Relaxed structures: In2Ga3P5

In In2Ga3P5, every In atom was replaced by Al or Sb. Each began in the structure of In2Ga3P5, and the atoms and the lattice relaxed within its symmetry.

In2Ga3P5 (I-4m2), relaxed in PBE (VASP):
{"group": "I-4m2", "cell": {"a": 4.01, "c": 28.592}, "sites": [["Ga", "2b", 0, 0, 0.5], ["Ga", "4e", 0, 0, 0.0939], ["In", "4e", 0, 0, 0.3046], ["P", "2d", 0, 0.5, 0.75], ["P", "4f", 0, 0.5, 0.1404], ["P", "4f", 0, 0.5, 0.5469]]}
